Relaxed structures: IrPd3Al4

In IrPd3Al4, one Ir atom in 4 was replaced by Ag or Pt. All runs used one cell of 32 atoms, in which the atoms and the lattice relaxed.

IrPd3Al4 (R3), relaxed in HSE06:
{"group": "R3", "cell": {"a": 6.914, "c": 8.272}, "sites": [["Al", "3a", 0, 0, 0.6989], ["Al", "9b", 0.1073, 0.3932, 0.898], ["Ir", "3a", 0, 0, 0.9986], ["Pd", "9b", 0.0296, 0.7696, 0.4712]]}

IrPd3Al4 (R3), relaxed in HSE03:
{"group": "R3", "cell": {"a": 6.917, "c": 8.282}, "sites": [["Al", "3a", 0, 0, 0.699], ["Al", "9b", 0.1072, 0.3933, 0.8981], ["Ir", "3a", 0, 0, 0.9987], ["Pd", "9b", 0.0299, 0.7698, 0.471]]}

Ag substituting for Ir in IrPd3Al4 (R3), 1 in 4, relaxed in r2SCAN:
{"group": "R3", "cell": {"a": 13.82, "c": 8.37}, "sites": [["Ag", "3a", 0, 0, 0.0027], ["Al", "3a", 0, 0, 0.694], ["Al", "9b", 0.0014, 0.4998, 0.6973], ["Al", "9b", 0.021, 0.385, 0.2327], ["Al", "9b", 0.0222, 0.8822, 0.2441], ["Al", "9b", 0.0296, 0.8104, 0.5665], ["Al", "9b", 0.1856, 0.7233, 0.5594], ["Ir", "9b", 0.0004, 0.4986, 0.9977], ["Pd", "9b", 0.0518, 0.2006, 0.8027], ["Pd", "9b", 0.0521, 0.702, 0.8012], ["Pd", "9b", 0.1317, 0.0157, 0.4708], ["Pd", "9b", 0.1553, 0.452, 0.802]]}

Ag substituting for Ir in IrPd3Al4 (R3), 1 in 4, relaxed in PBEsol:
{"group": "R3", "cell": {"a": 13.773, "c": 8.356}, "sites": [["Ag", "3a", 0, 0, 0.0021], ["Al", "3a", 0, 0, 0.6938], ["Al", "9b", 0.0015, 0.4999, 0.6968], ["Al", "9b", 0.0209, 0.3852, 0.233], ["Al", "9b", 0.0221, 0.8826, 0.2437], ["Al", "9b", 0.0299, 0.8105, 0.5667], ["Al", "9b", 0.1857, 0.7231, 0.5603], ["Ir", "9b", 0.0003, 0.4986, 0.9974], ["Pd", "9b", 0.0515, 0.2007, 0.8025], ["Pd", "9b", 0.052, 0.702, 0.8014], ["Pd", "9b", 0.1318, 0.0156, 0.4709], ["Pd", "9b", 0.1552, 0.452, 0.8022]]}

Ag substituting for Ir in IrPd3Al4 (R3), 1 in 4, relaxed in HSE06:
{"group": "R3", "cell": {"a": 13.824, "c": 8.355}, "sites": [["Ag", "3a", 0, 0, 0.0017], ["Al", "3a", 0, 0, 0.6929], ["Al", "9b", 0.0016, 0.4999, 0.6971], ["Al", "9b", 0.0219, 0.3854, 0.2319], ["Al", "9b", 0.0229, 0.8822, 0.2443], ["Al", "9b", 0.0291, 0.8097, 0.5663], ["Al", "9b", 0.1861, 0.7241, 0.5589], ["Ir", "9b", 0.0003, 0.4985, 0.997], ["Pd", "9b", 0.0515, 0.201, 0.8032], ["Pd", "9b", 0.0517, 0.7023, 0.8021], ["Pd", "9b", 0.1315, 0.0151, 0.4714], ["Pd", "9b", 0.1562, 0.4524, 0.8028]]}

Ag substituting for Ir in IrPd3Al4 (R3), 1 in 4, relaxed in HSE03:
{"group": "R3", "cell": {"a": 13.831, "c": 8.364}, "sites": [["Ag", "3a", 0, 0, 0.0019], ["Al", "3a", 0, 0, 0.6929], ["Al", "9b", 0.0017, 0.4999, 0.6971], ["Al", "9b", 0.0218, 0.3853, 0.232], ["Al", "9b", 0.0228, 0.8822, 0.2444], ["Al", "9b", 0.0292, 0.8098, 0.5664], ["Al", "9b", 0.186, 0.7241, 0.559], ["Ir", "9b", 0.0003, 0.4985, 0.9971], ["Pd", "9b", 0.0515, 0.2009, 0.8031], ["Pd", "9b", 0.0517, 0.7022, 0.8019], ["Pd", "9b", 0.1315, 0.0152, 0.4713], ["Pd", "9b", 0.1561, 0.4524, 0.8027]]}

Pt substituting for Ir in IrPd3Al4 (R3), 1 in 4, relaxed in r2SCAN:
{"group": "R3", "cell": {"a": 13.821, "c": 8.315}, "sites": [["Al", "3a", 0, 0, 0.6978], ["Al", "9b", 0.0223, 0.3861, 0.2322], ["Al", "9b", 0.0224, 0.8851, 0.2356], ["Al", "9b", 0.0299, 0.8104, 0.5657], ["Al", "9b", 0.1665, 0.3333, 0.0318], ["Al", "9b", 0.1881, 0.7208, 0.5637], ["Ir", "9b", 0.0002, 0.4996, 0.999], ["Pd", "9b", 0.0516, 0.2022, 0.8026], ["Pd", "9b", 0.0523, 0.7027, 0.8026], ["Pd", "9b", 0.1306, 0.0155, 0.4703], ["Pd", "9b", 0.1517, 0.4491, 0.8033], ["Pt", "3a", 0, 0, 0.0015]]}

Pt substituting for Ir in IrPd3Al4 (R3), 1 in 4, relaxed in PBEsol:
{"group": "R3", "cell": {"a": 13.773, "c": 8.307}, "sites": [["Al", "3a", 0, 0, 0.6972], ["Al", "9b", 0.0001, 0.4999, 0.6979], ["Al", "9b", 0.0221, 0.3862, 0.2326], ["Al", "9b", 0.0222, 0.8853, 0.2359], ["Al", "9b", 0.0302, 0.8105, 0.566], ["Al", "9b", 0.1881, 0.7208, 0.5642], ["Ir", "9b", 0.0001, 0.4996, 0.9986], ["Pd", "9b", 0.0514, 0.2021, 0.8025], ["Pd", "9b", 0.0521, 0.7027, 0.8027], ["Pd", "9b", 0.1307, 0.0153, 0.4703], ["Pd", "9b", 0.1518, 0.4493, 0.8034], ["Pt", "3a", 0, 0, 0.0008]]}

Pt substituting for Ir in IrPd3Al4 (R3), 1 in 4, relaxed in HSE06:
{"group": "R3", "cell": {"a": 13.823, "c": 8.295}, "sites": [["Al", "3a", 0, 0, 0.6971], ["Al", "9b", 0, 0.4999, 0.6983], ["Al", "9b", 0.0232, 0.8855, 0.2353], ["Al", "9b", 0.0232, 0.3865, 0.2315], ["Al", "9b", 0.0295, 0.8095, 0.5652], ["Al", "9b", 0.1888, 0.7214, 0.5633], ["Ir", "9b", 0.0002, 0.4995, 0.9983], ["Pd", "9b", 0.0512, 0.2025, 0.8034], ["Pd", "9b", 0.0519, 0.7031, 0.8035], ["Pd", "9b", 0.1303, 0.0147, 0.4711], ["Pd", "9b", 0.1526, 0.4496, 0.8042], ["Pt", "3a", 0, 0, 0.0003]]}

Pt substituting for Ir in IrPd3Al4 (R3), 1 in 4, relaxed in HSE03:
{"group": "R3", "cell": {"a": 13.83, "c": 8.304}, "sites": [["Al", "3a", 0, 0, 0.6972], ["Al", "9b", 0.0001, 0.4999, 0.6983], ["Al", "9b", 0.0231, 0.3865, 0.2316], ["Al", "9b", 0.0231, 0.8855, 0.2354], ["Al", "9b", 0.0296, 0.8096, 0.5654], ["Al", "9b", 0.1887, 0.7213, 0.5634], ["Ir", "9b", 0.0002, 0.4995, 0.9984], ["Pd", "9b", 0.0513, 0.2024, 0.8032], ["Pd", "9b", 0.052, 0.703, 0.8034], ["Pd", "9b", 0.1303, 0.0149, 0.4709], ["Pd", "9b", 0.1524, 0.4495, 0.804], ["Pt", "3a", 0, 0, 0.0005]]}
